Magnetic moments of Sr4VMo2O12 (P-1)

The starting structure is that of Ba4CoRe2O12 (R-3m), with Co replaced by V, Re replaced by Mo, and Ba replaced by Sr.

VASP relaxed the atoms and the lattice in PBE+U, with PBE PAW potentials (O, V_pv, Sr_sv, Mo_pv), a 520 eV cutoff, Gaussian smearing of 0.05 eV, U = 3.25 eV on V d, U = 4.38 eV on Mo d and 5×5×5 k-points along the computed cell's own vectors. r2SCAN was run once at that geometry, with no U, from the same starting spins. The spins are collinear and spin–orbit coupling is left out, so no moment has an orbital part. An atom's moment is the part within a sphere round it, so the atoms' moments needn't add up to the cell's. In a test, such moments on V to Ni lay typically 0.2 to 0.4 μB from measured ordered moments.

Computing times, on virtual CPUs of a shared server
Method | k-points | Work | Runs | Total CPU time
PBE+U (VASP) | 5×5×5 | 1 cell of 19 atoms, relaxed | 18 | 19 h
r2SCAN (VASP) | 5×5×5 | 1 cell of 19 atoms, fixed geometry | 1 | 2.5 h
A total includes any relaxation, mostly from another method's geometry, and further runs for band edges, spin states, other properties or references, whose cells and meshes can differ.

The PBE+U formation energy is against the pure elements, each relaxed by the same method but with no U on V or Mo. It includes the fitted corrections of Wang et al. (2021) that the Materials Project uses: −0.687 eV for each O, −1.700 eV for each V and −3.202 eV for each Mo. In a test on known compounds, such values lay typically 0.05 eV per atom from measured enthalpies, and over 0.18 in one case of ten. It doesn't show whether the crystal is stable against other compounds.

Net spin moment of the 19-atom cell: PBE+U gives 1.00 μB, r2SCAN gives 0.99 μB
Formation energy: PBE+U gives −2.791 eV/atom
Volume: PBE+U gives 12.94 Å³ per atom

In PBE+U the state given has parallel spins, and a gap at the computed k-points. Its spins started with sizes of 3 μB on V and 1 μB on Mo. The crystal was relaxed from a start with parallel spins. No other order was tried, so the true one is left open. While the symmetry was kept, the lowest of these states had partly filled d levels and no gap. So it was relaxed again with no symmetry, which lets the d orbitals fill otherwise. That lowered it by 25 meV per atom, and gave the structure and values here. The orders weren't compared again. Any distortions of under 0.02 Å were then averaged out. The crystal started in the space group R-3m and ended in P-1. That change may belong to this one state at 0 K, and need not be seen in a sample.

The crystal is triclinic (P-1). Its 19-atom cell in extended XYZ format, in Å:
19
Lattice="-5.6017 0.0014 0.0433 2.802 -4.8608 -0.0224 2.7299 1.6207 9.012" pbc="T T T"
O -2.871 -3.124 1.064
O -1.126 -0.851 1.213
O -3.962 -0.639 1.064
O 2.806 -0.133 7.95
O 1.061 -2.405 7.801
O 3.897 -2.618 7.95
O 2.519 -3.217 5.706
O -1.374 -1.039 5.791
O 1.488 -0.677 5.705
O -2.584 -0.04 3.307
O 1.309 -2.217 3.222
O -1.553 -2.58 3.309
V -2.869 1.613 9.046
Sr 0.008 -3.238 1.147
Sr -0.073 -0.019 7.867
Sr -0.039 -3.255 5.384
Sr -0.026 -0.002 3.629
Mo 2.759 -1.64 6.615
Mo -2.824 -1.617 2.398

Spin moments in μB, in the same order of atoms:
PBE+U: 0.01 −0.04 0.00 0.01 −0.04 0.00 0.00 0.00 0.00 0.00 0.00 0.00 0.99 0.00 0.00 0.00 0.00 0.01 0.01
r2SCAN: 0.01 −0.05 0.01 0.01 −0.05 0.01 0.00 0.00 0.00 0.00 0.00 0.00 0.95 0.00 0.00 0.00 0.00 0.02 0.02